Trigonal CuInSi2O6 from first principles

CuInSi2O6 was derived from CuInSn2O6 (R3; itself made from CdSnO3 by substitution) by replacing Sn by Si.

VASP relaxed the cell in r2SCAN, with PBE PAW potentials (O, Si, Cu, In_d), a 520 eV cutoff, Gaussian smearing of 0.1 eV. That geometry also served for G0W0@PBEsol (VASP). A copy was also relaxed with PBEsol (Quantum ESPRESSO).

Computing times, on virtual CPUs of a shared AMD EPYC server
Method | k-points | One run
r2SCAN (VASP) | 7×7×7 | not given
r2SCAN (GPAW) | 7×7×7 | 15 min on 8 CPUs
PBEsol (Quantum ESPRESSO) | 7×7×7 | not given
r2SCAN+rVV10 (VASP) | 7×7×7 | not given
TM (VASP) | 7×7×7 | not given
HSE06 (VASP) | 6×6×6 | not given
sX-LDA (VASP) | 4×4×4 | not given
G0W0@PBEsol (VASP) | 4×4×4 | not given
evGW0@r2SCAN (VASP) | 3×3×3 | not given
RPA@r2SCAN (VASP) | n/a | not given
One run is the wall time to compute the 10-atom cell from scratch, at fixed geometry with those k-points, plus any analysis of its bands, orbitals and charges, which differs between methods. HSE06 (VASP) takes its exact exchange from every second k-point along each axis. The RPA's time for a cell covers about twenty starts of its program, on the primitive cell and several k-meshes, which count as one run.

The G0W0@PBEsol gap is rough, as its basis and k-mesh aren't fully converged.

The crystal is trigonal, R3 (No. 146, hexagonal axes), with a = 4.802 Å, c = 14.683 Å. Its sites are O 9b (0.3254, 0.2685, 0.2388), 9b (0.3375, 0.0438, 0.1035); Cu 3a (0, 0, 0.6085); In 3a (0, 0, 0.3600); Si 3a (0, 0, 0.8407), 3a (0, 0, 0.1641). In has 6 O at 2.12 to 2.29 Å; Si has 6 O at 1.77 to 1.82 Å; Cu has 3 O at 1.97 Å.

At 0 K, the machine-learned potential MACE-MPA-0 finds no imaginary vibration in a supercell of 80 atoms. The RPA's numerical error is about 5 meV per atom in a crystal with a clear gap and 15 in one without, or at times three times that, so it doesn't resolve smaller differences. In RPA@r2SCAN (VASP), at the r2SCAN geometry, this crystal's formation energy from the elements is −2.224 eV/atom.

Property | r2SCAN | G0W0@PBEsol | PBEsol
Band gap (eV) | 0.63 | 1.89 | 0.34
Formation energy (eV/atom) | −2.190 | n/a | −2.060
Volume per atom (Å³) | 9.77 | n/a | 9.76
Harmonic-mean electron mass (m_e) | 0.370 | n/a | n/a

In r2SCAN the gap is indirect; the valence edge is mainly Cu d; the conduction edge is mainly In s and O s. The self-consistent evGW0@r2SCAN in the program VASP gives a band gap of 2.34 eV. sX-LDA typically makes a semiconductor's gap 0.5 eV too narrow. The hybrid sX-LDA in the program VASP disagrees on the band gap, giving 2.81 eV.